TiMo2CrB4 (Amm2)

The starting structure is that of TiMoB2 (Amm2), with half of the Ti replaced by Cr in one ordered arrangement.

How was it computed?
The geometry is from PBE (our DFT code, 420 eV cutoff) under symmetry constraints. Single-point runs followed with r2SCAN (VASP). Values from the machine-learned potential PET-OMat-S follow a separate relaxation.

Computing times, on virtual CPUs of a shared Intel Xeon (Granite Rapids) server
Method | k-points | One run
PBE (our DFT code) | 7×13×13 | 2.1 min on 6 CPUs
r2SCAN (VASP) | 7×13×13 | not given
PET-OMat-S | n/a | under 1 s on 1 CPU
One run is the wall time to compute the 8-atom cell from scratch, at fixed geometry with those k-points, plus any analysis of its bands, orbitals and charges, which differs between methods.

Bulk TiMo2CrB4 was computed with parallel spins. At its relaxed geometry under PBE, the lower of two antiparallel starts ends within 15 meV per magnetic atom, so the true order is left open. The k-mesh alone can make changes of about 3% in the density of states, so its trend here is hardly resolved.

Where are the atoms?
{"space_group": "Amm2 (No. 38)", "abc_angstrom": [6.081, 3.119, 8.332], "angles": [90, 90, 90], "sites": [["B", "4c", 0.2541, 0, 0.4377], ["B", "2a", 0, 0, 0.5587], ["B", "2b", 0.5, 0, 0.5578], ["Ti", "2a", 0, 0, 0.8533], ["Cr", "2b", 0.5, 0, 0.8587], ["Mo", "4c", 0.2549, 0, 0.1481]]}

What does the calculation predict?
Property | Method and value
Formation energy (eV/atom) | PBE gives −0.641, PET-OMat-S gives −0.633
Spin moment per atom (μB) | PBE gives 0.06, r2SCAN gives 0.23
Volume per atom (Å³) | PBE gives 9.88, PET-OMat-S gives 9.89
Bulk modulus (GPa) | PET-OMat-S gives 259

It has no band gap in PBE, and the states at the Fermi level are mainly Cr d and Mo d.

What is known of its stability?
At 0 K, PET-OMat-S finds no imaginary vibration in a supercell of 64 atoms.